Relaxed structures: Pd5S2

Films of Pd5S2 with (001) faces were cut to different thicknesses. Each has the bulk's composition, and bare surfaces. The in-plane lattice was held at the bulk's, and all atoms relaxed.

Pd5S2 (C2/c), relaxed in PBEsol:
{"group": "C2/c", "cell": {"a": 13.419, "b": 5.727, "c": 5.386, "beta": 96.98}, "sites": [["Pd", "4e", 0, 0.1317, 0.25], ["Pd", "8f", 0.0987, 0.4448, 0.9343], ["Pd", "8f", 0.2197, 0.1402, 0.2624], ["S", "8f", 0.118, 0.1794, 0.6196]]}

The (001) surface of Pd5S2 (C2/c), 5.3 Å film, relaxed in r2SCAN:
14
Lattice="7.3503 -0.0316 0 -2.2882 5.3611 0 0 0 17.6431" pbc="T T F"
S 1.455 2.107 6.39
Pd 5.275 2.378 7.131
Pd 2.998 0.749 7.483
Pd 2.906 3.541 7.577
Pd 0.221 0.587 7.764
Pd 0.199 3.463 7.807
S 5.271 0.397 8.124
S -0.815 4.674 9.519
Pd 4.258 1.608 9.837
Pd 4.236 4.484 9.879
Pd 1.551 1.53 10.067
Pd 1.458 4.322 10.16
Pd -0.818 2.693 10.512
S 3.002 2.964 11.254

The (001) surface of Pd5S2 (C2/c), 5.3 Å film, relaxed in PBEsol:
14
Lattice="7.2951 0.0001 0 -2.2482 5.2675 0 0 0 17.6431" pbc="T T F"
S 1.478 2.042 6.409
Pd 5.254 2.346 7.161
Pd 2.995 0.691 7.509
Pd 2.898 3.454 7.639
Pd 0.233 0.51 7.733
Pd 0.222 3.349 7.839
S 5.237 0.388 8.146
S -0.792 4.622 9.497
Pd 4.223 1.661 9.804
Pd 4.212 4.5 9.91
Pd 1.547 1.557 10.004
Pd 1.45 4.32 10.134
Pd -0.809 2.665 10.482
S 2.967 2.969 11.234

The (001) surface of Pd5S2 (C2/c), 8.0 Å film, relaxed in r2SCAN:
21
Lattice="7.3503 -0.0316 0 -2.2882 5.3611 0 0 0 20.3162" pbc="T T F"
S 1.888 2.085 6.389
Pd 5.804 2.447 6.94
Pd 3.41 0.686 7.369
Pd 3.431 3.567 7.471
Pd 0.625 0.414 7.623
S 5.663 0.441 7.85
Pd 0.744 3.35 7.927
S -0.441 4.635 9.402
Pd 4.747 1.802 9.551
Pd 1.962 1.563 9.952
Pd 4.697 4.928 10.158
Pd 1.669 4.607 10.364
Pd -0.431 2.761 10.765
S 3.4 3.106 10.915
Pd 3.508 1.361 12.389
S -0.082 1.158 12.467
Pd 3.423 4.777 12.693
Pd -0.795 4.932 12.845
Pd 1.299 2.954 12.947
Pd 5.722 2.412 13.376
S 1.343 5.021 13.927

The (001) surface of Pd5S2 (C2/c), 8.0 Å film, relaxed in PBEsol:
21
Lattice="7.2951 0.0001 0 -2.2482 5.2675 0 0 0 20.3162" pbc="T T F"
S 1.871 2.035 6.42
Pd 5.765 2.446 7.011
Pd 3.369 0.666 7.442
Pd 3.393 3.501 7.524
Pd 0.616 0.37 7.634
S 5.616 0.444 7.886
Pd 0.752 3.267 7.982
S -0.446 4.575 9.409
Pd 4.718 1.804 9.566
Pd 1.955 1.566 9.96
Pd 4.638 4.975 10.158
Pd 1.661 4.554 10.356
Pd -0.422 2.724 10.75
S 3.397 3.102 10.907
Pd 3.513 1.331 12.334
S -0.062 1.134 12.43
Pd 3.45 4.693 12.682
Pd -0.731 4.854 12.793
Pd 1.333 2.911 12.874
Pd 5.684 2.412 13.305
S 1.38 4.939 13.896

The (001) surface of Pd5S2 (C2/c), 10.7 Å film, relaxed in r2SCAN:
28
Lattice="7.3503 -0.0316 0 -2.2882 5.3611 0 0 0 22.9892" pbc="T T F"
S 1.516 1.732 6.397
Pd 5.362 2.236 7.011
Pd 2.96 3.365 7.358
Pd -1.998 5.32 7.475
Pd 3.055 0.508 7.635
S 5.321 0.204 7.872
Pd 0.36 2.975 7.976
S -0.597 4.568 9.306
Pd 4.687 3.224 9.469
Pd 6.396 0.774 9.834
Pd 2.097 1.856 10.065
Pd 1.648 4.73 10.104
Pd -0.522 3.245 11.235
S 3.344 3.611 11.28
S 0.507 1.201 11.709
Pd 4.373 1.568 11.754
Pd 2.204 0.083 12.886
Pd 1.754 2.957 12.924
Pd 4.806 4.007 13.155
Pd 6.515 1.558 13.52
S 4.448 0.245 13.683
Pd 3.492 1.837 15.013
S -1.469 4.609 15.117
Pd 0.796 4.305 15.354
Pd 3.561 4.854 15.515
Pd 0.892 1.448 15.631
Pd 5.839 2.545 15.978
S 2.336 3.081 16.592

The (001) surface of Pd5S2 (C2/c), 10.7 Å film, relaxed in PBEsol:
28
Lattice="7.2951 0.0001 0 -2.2482 5.2675 0 0 0 22.9892" pbc="T T F"
S 1.378 1.677 6.46
Pd 5.226 2.134 7.044
Pd 2.834 3.24 7.466
Pd -2.101 5.182 7.48
Pd 2.907 0.436 7.665
S 5.161 0.154 7.975
Pd 0.238 2.873 8.077
S -0.676 4.519 9.355
Pd 4.643 3.155 9.484
Pd 6.316 0.736 9.886
Pd 2.07 1.871 10.069
Pd 1.578 4.714 10.121
Pd -0.496 3.156 11.218
S 3.304 3.623 11.273
S 0.54 1.131 11.716
Pd 4.34 1.598 11.771
Pd 2.265 0.039 12.868
Pd 1.773 2.883 12.92
Pd 4.822 4.018 13.103
Pd 6.495 1.599 13.505
S 4.52 0.235 13.634
Pd 3.606 1.881 14.912
S -1.318 4.6 15.014
Pd 0.936 4.318 15.325
Pd 1.009 1.514 15.523
Pd 3.696 4.84 15.509
Pd 5.912 2.62 15.945
S 2.466 3.077 16.529

The (001) surface of Pd5S2 (C2/c), 13.4 Å film, relaxed in r2SCAN:
35
Lattice="7.3503 -0.0316 0 -2.2882 5.3611 0 0 0 25.6623" pbc="T T F"
S 1.94 2.046 6.326
Pd 5.896 2.325 6.844
Pd 3.477 3.659 7.129
Pd 0.728 0.421 7.594
Pd 3.5 0.849 7.566
Pd 0.774 3.399 7.785
S 5.72 0.393 7.914
Pd 4.928 2.898 9.268
S -0.491 4.572 9.337
Pd 2.115 1.554 10.029
Pd 6.578 0.474 10.072
Pd 1.75 4.677 10.069
S 3.455 3.293 10.932
Pd -0.361 3.081 11.094
Pd 4.535 1.426 11.856
S 0.442 1.1 12.098
Pd 1.965 2.885 12.803
Pd 4.681 4.127 12.831
Pd 0.106 5.26 12.859
S 2.449 5.125 13.564
Pd -0.618 2.396 13.806
Pd 3.862 1.715 14.569
S -1.219 4.467 14.73
Pd 6.006 0.23 15.59
Pd 1.249 1.294 15.593
Pd 0.963 4.232 15.634
S 2.875 2.84 16.325
Pd 5.398 3.099 16.395
S 6.658 0.794 17.748
Pd 2.847 1.115 17.878
Pd 0.515 2.744 18.096
Pd 2.741 4.45 18.068
Pd -1.498 4.704 18.533
Pd 5.142 2.003 18.818
S 0.73 4.698 19.336

The (001) surface of Pd5S2 (C2/c), 13.4 Å film, relaxed in PBEsol:
35
Lattice="7.2951 0.0001 0 -2.2482 5.2675 0 0 0 25.6623" pbc="T T F"
S 1.839 1.991 6.406
Pd 5.807 2.288 6.922
Pd 3.39 3.569 7.207
Pd 0.627 0.373 7.649
Pd 3.379 0.818 7.653
Pd 0.721 3.319 7.895
S 5.584 0.377 7.992
Pd 4.832 2.794 9.321
S -0.573 4.481 9.406
Pd 6.491 0.368 10.139
Pd 1.994 1.563 10.076
Pd 1.647 4.648 10.14
S 3.368 3.281 10.951
Pd -0.39 2.973 11.111
Pd 4.506 1.445 11.855
S 0.44 1.06 12.123
Pd 1.97 2.798 12.836
Pd 4.655 4.103 12.831
Pd 0.159 5.139 12.826
S 2.473 5.042 13.54
Pd -0.619 2.372 13.807
Pd 3.913 1.697 14.551
S -1.157 4.463 14.711
Pd 6.081 0.193 15.523
Pd 1.295 1.384 15.523
Pd 1.034 4.266 15.587
S 2.952 2.872 16.256
Pd 5.477 3.069 16.341
S 6.702 0.855 17.67
Pd 2.895 1.134 17.767
Pd 0.614 2.752 18.01
Pd 2.839 4.431 18.013
Pd -1.38 4.646 18.455
Pd 5.168 2.015 18.74
S 0.833 4.675 19.256
